Relaxed structures: Nb

Biaxial strain was applied to pure Nb in the (010) plane. Positive strain is tensile. The atoms and the rest of the lattice relaxed, so that the only stress is the imposed one.

Nb (Fddd), relaxed in LDA (VASP):
{"group": "Fddd", "origin": 2, "cell": {"a": 2.709, "b": 5.31, "c": 9.695}, "sites": [["Nb", "8b", 0.125, 0.125, 0.625]]}

Nb (Fddd), -0.75% biaxial strain in the (010) plane, relaxed in PBEsol (our DFT code):
{"group": "Fddd", "origin": 2, "cell": {"a": 2.712, "b": 5.388, "c": 9.709}, "sites": [["Nb", "8b", 0.125, 0.125, 0.625]]}

Nb (Fddd), -0.75% biaxial strain in the (010) plane, relaxed in LDA (VASP):
{"group": "Fddd", "origin": 2, "cell": {"a": 2.688, "b": 5.361, "c": 9.622}, "sites": [["Nb", "8b", 0.125, 0.125, 0.625]]}

Nb (Fddd), -0.75% biaxial strain in the (010) plane, relaxed in r2SCAN (our DFT code):
{"group": "Fddd", "origin": 2, "cell": {"a": 2.727, "b": 5.449, "c": 9.825}, "sites": [["Nb", "8b", 0.125, 0.125, 0.625]]}

Nb (Fddd), -0.75% biaxial strain in the (010) plane, relaxed in HSE06 (our DFT code):
{"group": "Fddd", "origin": 2, "cell": {"a": 2.692, "b": 5.45, "c": 9.843}, "sites": [["Nb", "8b", 0.125, 0.125, 0.625]]}

Nb (Fddd), +0.75% biaxial strain in the (010) plane, relaxed in PBEsol (our DFT code):
{"group": "Fddd", "origin": 2, "cell": {"a": 2.753, "b": 5.287, "c": 9.855}, "sites": [["Nb", "8b", 0.125, 0.125, 0.625]]}

Nb (Fddd), +0.75% biaxial strain in the (010) plane, relaxed in LDA (VASP):
{"group": "Fddd", "origin": 2, "cell": {"a": 2.729, "b": 5.26, "c": 9.768}, "sites": [["Nb", "8b", 0.125, 0.125, 0.625]]}

Nb (Fddd), +0.75% biaxial strain in the (010) plane, relaxed in r2SCAN (our DFT code):
{"group": "Fddd", "origin": 2, "cell": {"a": 2.768, "b": 5.348, "c": 9.973}, "sites": [["Nb", "8b", 0.125, 0.125, 0.625]]}

Nb (Fddd), +0.75% biaxial strain in the (010) plane, relaxed in HSE06 (our DFT code):
{"group": "Fddd", "origin": 2, "cell": {"a": 2.733, "b": 5.356, "c": 9.992}, "sites": [["Nb", "8b", 0.125, 0.125, 0.625]]}

Nb (Fddd), +1.5% biaxial strain in the (010) plane, relaxed in PBEsol (our DFT code):
{"group": "Fddd", "origin": 2, "cell": {"a": 2.774, "b": 5.241, "c": 9.929}, "sites": [["Nb", "8b", 0.125, 0.125, 0.625]]}

Nb (Fddd), +1.5% biaxial strain in the (010) plane, relaxed in LDA (VASP):
{"group": "Fddd", "origin": 2, "cell": {"a": 2.749, "b": 5.209, "c": 9.84}, "sites": [["Nb", "8b", 0.125, 0.125, 0.625]]}

Nb (Fddd), +1.5% biaxial strain in the (010) plane, relaxed in r2SCAN (our DFT code):
{"group": "Fddd", "origin": 2, "cell": {"a": 2.788, "b": 5.302, "c": 10.047}, "sites": [["Nb", "8b", 0.125, 0.125, 0.625]]}

Nb (Fddd), +1.5% biaxial strain in the (010) plane, relaxed in HSE06 (our DFT code):
{"group": "Fddd", "origin": 2, "cell": {"a": 2.753, "b": 5.303, "c": 10.066}, "sites": [["Nb", "8b", 0.125, 0.125, 0.625]]}

Nb (Fddd), +1.5% biaxial strain in the (010) plane, relaxed in optB88-vdW (CP2K):
{"group": "Fddd", "origin": 2, "cell": {"a": 2.796, "b": 5.296, "c": 10.036}, "sites": [["Nb", "8b", 0.125, 0.125, 0.625]]}

Nb (Fddd), +1.5% biaxial strain in the (010) plane, other dimensions held, relaxed in PBEsol (our DFT code):
{"group": "Fddd", "origin": 2, "cell": {"a": 2.774, "b": 5.338, "c": 9.929}, "sites": [["Nb", "8b", 0.125, 0.125, 0.625]]}

Nb (Fddd), +1.5% biaxial strain in the (010) plane, other dimensions held, relaxed in LDA (VASP):
{"group": "Fddd", "origin": 2, "cell": {"a": 2.749, "b": 5.31, "c": 9.84}, "sites": [["Nb", "8b", 0.125, 0.125, 0.625]]}

Nb (Fddd), +1.5% biaxial strain in the (010) plane, other dimensions held, relaxed in r2SCAN (our DFT code):
{"group": "Fddd", "origin": 2, "cell": {"a": 2.788, "b": 5.4, "c": 10.047}, "sites": [["Nb", "8b", 0.125, 0.125, 0.625]]}

Nb (Fddd), +1.5% biaxial strain in the (010) plane, other dimensions held, relaxed in HSE06 (our DFT code):
{"group": "Fddd", "origin": 2, "cell": {"a": 2.753, "b": 5.402, "c": 10.066}, "sites": [["Nb", "8b", 0.125, 0.125, 0.625]]}
